Computed properties of CoNiAl2 (Pmn21)

This crystal was modelled from CoNiGe2 (Pmn21; itself made from NiGe by substitution) by replacing Ge by Al.

Method
The geometry is from PBEsol (VASP, 500 eV cutoff) under symmetry constraints. Values from the machine-learned potential MACE-MPA-0 follow a separate relaxation.

Computing times, on virtual CPUs of a shared server
Method | k-points | One run
PBEsol (VASP) | 11×7×6 | 3 min on 2 CPUs
r2SCAN+rVV10 (VASP) | 11×7×6 | 4.8 min on 8 CPUs
MACE-MPA-0 | n/a | under 1 s on 1 CPU
One run is the wall time to compute the 8-atom cell from scratch, at fixed geometry with those k-points, plus any analysis of its bands, orbitals and charges, which differs between methods.

The cell's proportions changed by 45% as it relaxed. A machine-learned potential finds that this structure, once disturbed, distorts and gains at least 28 meV per atom. The density of states is a broadened average over interpolated bands, and can be 20% or more from the value at the Fermi level itself. The properties listed below are for a state with no moment on Co or Ni.

Properties
Formation energy (eV/atom): PBEsol gives −0.484, MACE-MPA-0 gives −0.470
Volume per atom (Å³): PBEsol gives 11.81, MACE-MPA-0 gives 12.01
Density of states at E_F (states/eV per atom): PBEsol gives 0.65

It has no band gap in PBEsol, and the states at the Fermi level are mainly Co d and Ni d.

Experiment
A sample of this composition has been made, with a cell that fits Pm-3m (Muralikrishna et al., 2020).

Stability
At 0 K, MACE-MPA-0 finds it unstable against strain.

Structure
The crystal is orthorhombic (Pmn21). Its primitive cell in POSCAR format:
CoNiAl2
1.0
4.0539 0 0
0 4.736 0
0 0 4.9214
Co Ni Al
2 2 4
Direct
0 0.3433 0.6339
0.5 0.6567 0.1339
0.5 0.1618 0.3658
0 0.8382 0.8658
0.5 0.1246 0.8742
0 0.3761 0.1261
0.5 0.6239 0.6261
0 0.8754 0.3742